Relaxed structures: RhCuSe4

Films of RhCuSe4 with (100) faces were cut to different thicknesses. Each has the bulk's composition, and bare surfaces. Indices refer to the conventional cell of the ordered crystal (P2/m). The in-plane lattice was held at the bulk's, and all atoms relaxed.

The (100) surface of RhCuSe4 (P2/m), 4.8 Å film, relaxed in r2SCAN:
6
Lattice="3.6361 0 0 0 6.8747 0 0 0 15.8701" pbc="T T F"
Se 0 4.275 6.599
Se 1.818 1.04 6.877
Rh 1.818 3.311 7.935
Cu 0 6.749 7.935
Se 1.818 5.583 8.994
Se 0 2.348 9.271

The (100) surface of RhCuSe4 (P2/m), 4.8 Å film, relaxed in PBEsol:
6
Lattice="3.6506 0 0 0 6.6617 0 0 0 15.8701" pbc="T T F"
Se 0 4.29 6.7
Se 1.825 1.015 6.824
Rh 1.825 3.209 7.935
Cu 0 6.54 7.935
Se 1.825 5.402 9.046
Se 0 2.127 9.17

The (100) surface of RhCuSe4 (P2/m), 9.6 Å film, relaxed in r2SCAN:
12
Lattice="3.6361 0 0 0 6.8747 0 0 0 20.6656" pbc="T T F"
Se 0 4.02 6.441
Se 1.818 0.962 6.769
Cu 0 6.489 7.561
Rh 1.818 3.219 7.929
Se 1.818 5.52 8.755
Se 0 2.442 9.435
Se 0 4.055 11.231
Se 1.818 0.976 11.91
Rh 1.818 3.278 12.736
Cu 0 0.007 13.104
Se 1.818 5.535 13.897
Se 0 2.477 14.224

The (100) surface of RhCuSe4 (P2/m), 9.6 Å film, relaxed in PBEsol:
12
Lattice="3.6506 0 0 0 6.6617 0 0 0 20.6656" pbc="T T F"
Se 0 3.843 6.524
Se 1.825 0.864 6.822
Cu 0 6.21 7.609
Rh 1.825 3.059 7.994
Se 1.825 5.33 8.85
Se 0 2.302 9.463
Se 0 3.994 11.203
Se 1.825 0.965 11.815
Rh 1.825 3.237 12.671
Cu 0 0.086 13.056
Se 1.825 5.431 13.844
Se 0 2.452 14.141

The (100) surface of RhCuSe4 (P2/m), 14.4 Å film, relaxed in r2SCAN:
18
Lattice="3.6361 0 0 0 6.8747 0 0 0 25.461" pbc="T T F"
Se 0 3.642 6.191
Se 1.818 0.973 6.64
Cu 0 6.61 7.526
Rh 1.818 3.217 7.81
Se 1.818 5.526 8.566
Se 0 2.482 9.335
Se 0 3.982 11.232
Se 1.818 0.889 11.724
Rh 1.818 3.185 12.731
Cu 0 6.623 12.731
Se 1.818 5.482 13.737
Se 0 2.389 14.229
Se 0 3.888 16.126
Se 1.818 0.845 16.895
Rh 1.818 3.154 17.651
Cu 0 6.635 17.935
Se 1.818 5.398 18.821
Se 0 2.729 19.27

The (100) surface of RhCuSe4 (P2/m), 14.4 Å film, relaxed in PBEsol:
18
Lattice="3.6506 0 0 0 6.6617 0 0 0 25.461" pbc="T T F"
Se 0 3.803 6.49
Se 1.825 0.907 6.792
Cu 0 6.262 7.603
Rh 1.825 3.081 7.996
Se 1.825 5.354 8.812
Se 0 2.299 9.433
Se 0 3.895 11.279
Se 1.825 0.843 11.682
Rh 1.825 3.087 12.731
Cu 0 6.418 12.731
Se 1.825 5.331 13.779
Se 0 2.279 14.182
Se 0 3.874 16.028
Se 1.825 0.819 16.649
Rh 1.825 3.092 17.465
Cu 0 6.573 17.858
Se 1.825 5.267 18.669
Se 0 2.37 18.971

The (100) surface of RhCuSe4 (P2/m), 19.2 Å film, relaxed in r2SCAN:
24
Lattice="3.6361 0 0 0 6.8747 0 0 0 30.2565" pbc="T T F"
Se 0 3.682 6.115
Se 1.818 1.006 6.558
Cu 0 6.641 7.443
Rh 1.818 3.249 7.731
Se 1.818 5.558 8.488
Se 0 2.507 9.254
Se 0 4.012 11.148
Se 1.818 0.93 11.64
Rh 1.818 3.223 12.649
Cu 0 6.657 12.643
Se 1.818 5.503 13.639
Se 0 2.406 14.142
Se 0 3.839 16.115
Se 1.818 0.741 16.617
Rh 1.818 3.022 17.607
Cu 0 6.462 17.613
Se 1.818 5.315 18.616
Se 0 2.233 19.109
Se 0 3.738 21.002
Se 1.818 0.686 21.769
Rh 1.818 2.996 22.526
Cu 0 6.478 22.813
Se 1.818 5.239 23.698
Se 0 2.563 24.142

The (100) surface of RhCuSe4 (P2/m), 19.2 Å film, relaxed in PBEsol:
24
Lattice="3.6506 0 0 0 6.6617 0 0 0 30.2565" pbc="T T F"
Se 0 3.759 6.482
Se 1.825 0.885 6.785
Cu 0 6.245 7.6
Rh 1.825 3.059 7.996
Se 1.825 5.334 8.805
Se 0 2.288 9.439
Se 0 3.896 11.272
Se 1.825 0.846 11.678
Rh 1.825 3.091 12.725
Cu 0 6.425 12.736
Se 1.825 5.318 13.767
Se 0 2.26 14.159
Se 0 3.792 16.098
Se 1.825 0.733 16.489
Rh 1.825 2.961 17.531
Cu 0 6.289 17.52
Se 1.825 5.205 18.579
Se 0 2.155 18.985
Se 0 3.764 20.817
Se 1.825 0.717 21.451
Rh 1.825 2.993 22.261
Cu 0 6.468 22.656
Se 1.825 5.166 23.471
Se 0 2.292 23.775
